Relaxed structures: Hf2Ti5N7

The amount of Pb in Hf2Ti5N7 was varied, by putting it in place of one Ti atom (site 3 of 3) in cells of 42 and 14 atoms. In each cell the atoms and the lattice relaxed.

Pb substituting for Ti (site 3 of 3) in Hf2Ti5N7 (R-3m), 6.67% Pb, relaxed in r2SCAN:
{"group": "C2/m", "cell": {"a": 5.387, "b": 9.33, "c": 17.627, "beta": 95.86}, "sites": [["Hf", "4i", 0.1413, 0, 0.4237], ["Hf", "8j", 0.1413, 0.3334, 0.4242], ["N", "2d", 0, 0.5, 0.5], ["N", "4h", 0, 0.1663, 0.5], ["N", "4i", 0.0705, 0, 0.2118], ["N", "4i", 0.1056, 0.5, 0.9257], ["N", "4i", 0.2167, 0, 0.6503], ["N", "8j", 0.0704, 0.3334, 0.2119], ["N", "8j", 0.1601, 0.1848, 0.9256], ["N", "8j", 0.2169, 0.3334, 0.6502], ["Pb", "2a", 0, 0, 0], ["Ti", "4g", 0, 0.3333, 0], ["Ti", "4i", 0.0718, 0.5, 0.7224], ["Ti", "4i", 0.2105, 0.5, 0.1473], ["Ti", "8j", 0.0755, 0.1679, 0.7224], ["Ti", "8j", 0.2178, 0.1693, 0.1474]]}

Pb substituting for Ti (site 3 of 3) in Hf2Ti5N7 (R-3m), 6.67% Pb, relaxed in PBEsol:
{"group": "C2/m", "cell": {"a": 5.342, "b": 9.251, "c": 17.542, "beta": 95.86}, "sites": [["Hf", "4i", 0.1413, 0, 0.4237], ["Hf", "8j", 0.1411, 0.3333, 0.4238], ["N", "2d", 0, 0.5, 0.5], ["N", "4h", 0, 0.1666, 0.5], ["N", "4i", 0.0704, 0, 0.2122], ["N", "4i", 0.1114, 0.5, 0.9249], ["N", "4i", 0.2174, 0, 0.6513], ["N", "8j", 0.0701, 0.3334, 0.2114], ["N", "8j", 0.157, 0.1816, 0.9248], ["N", "8j", 0.2172, 0.3333, 0.6513], ["Pb", "2a", 0, 0, 0], ["Ti", "4g", 0, 0.3333, 0], ["Ti", "4i", 0.0726, 0.5, 0.7222], ["Ti", "4i", 0.2143, 0.5, 0.1467], ["Ti", "8j", 0.0751, 0.1676, 0.722], ["Ti", "8j", 0.2154, 0.1674, 0.1467]]}

Pb substituting for Ti (site 3 of 3) in Hf2Ti5N7 (R-3m), 6.67% Pb, relaxed in HSE06:
{"group": "C2/m", "cell": {"a": 5.377, "b": 9.309, "c": 17.53, "beta": 95.86}, "sites": [["Hf", "4i", 0.1409, 0, 0.4231], ["Hf", "8j", 0.1417, 0.3333, 0.4249], ["N", "2d", 0, 0.5, 0.5], ["N", "4h", 0, 0.1651, 0.5], ["N", "4i", 0.0706, 0, 0.2105], ["N", "4i", 0.0985, 0.5, 0.9272], ["N", "4i", 0.2164, 0, 0.6513], ["N", "8j", 0.0709, 0.3333, 0.2118], ["N", "8j", 0.1645, 0.1887, 0.9273], ["N", "8j", 0.2171, 0.3335, 0.651], ["Pb", "2a", 0, 0, 0], ["Ti", "4g", 0, 0.3334, 0], ["Ti", "4i", 0.0664, 0.5, 0.7233], ["Ti", "4i", 0.2059, 0.5, 0.1483], ["Ti", "8j", 0.0783, 0.1705, 0.7236], ["Ti", "8j", 0.2221, 0.1716, 0.1484]]}

Pb substituting for Ti (site 3 of 3) in Hf2Ti5N7 (R-3m), 20% Pb, relaxed in r2SCAN:
14
Lattice="1.5482 2.6834 -0.0771 -1.5482 2.6834 -0.0771 0 -2.3483 19.6442" pbc="T T T"
N -0.014 1.395 2.514
Ti -0.014 3.199 3.282
N -0.014 -0.323 4.789
Ti -0.014 1.497 5.909
N -0.014 3.322 7.046
Hf -0.014 -0.218 8.445
N -0.014 1.61 9.769
Hf -0.014 3.437 11.086
N -0.014 -0.104 12.479
Ti -0.014 1.719 13.611
N -0.014 3.542 14.761
Ti -0.014 -0.003 16.198
N -0.014 1.815 17.022
Pb -0.014 1.855 19.439

Pb substituting for Ti (site 3 of 3) in Hf2Ti5N7 (R-3m), 20% Pb, relaxed in HSE06:
14
Lattice="1.5415 2.6713 -0.0796 -1.5415 2.6713 -0.0796 0 -2.3558 19.6663" pbc="T T T"
N -0.014 1.373 2.547
Ti -0.014 3.172 3.293
N -0.014 -0.337 4.809
Ti -0.014 1.476 5.927
N -0.014 3.293 7.033
Hf -0.014 -0.229 8.454
N -0.014 1.592 9.779
Hf -0.014 3.412 11.096
N -0.014 -0.111 12.51
Ti -0.014 1.703 13.609
N -0.014 3.52 14.764
Ti -0.014 -0.009 16.207
N -0.014 1.802 17.009
Pb -0.014 1.845 19.441

Pb substituting for Ti (site 3 of 3) in Hf2Ti5N7 (R-3m), 20% Pb, relaxed in HISS:
14
Lattice="1.5365 2.6618 -0.0911 -1.5365 2.6618 -0.0911 0 -2.4325 19.6373" pbc="T T T"
N -0.014 1.286 2.549
Ti -0.014 3.082 3.271
N -0.014 -0.41 4.809
Ti -0.014 1.404 5.914
N -0.014 3.218 7.002
Hf -0.014 -0.286 8.44
N -0.014 1.536 9.755
Hf -0.014 3.357 11.061
N -0.014 -0.148 12.49
Ti -0.014 1.665 13.569
N 1.523 0.82 14.81
Ti -0.014 -0.023 16.172
N -0.014 1.782 16.96
Pb -0.014 1.839 19.376
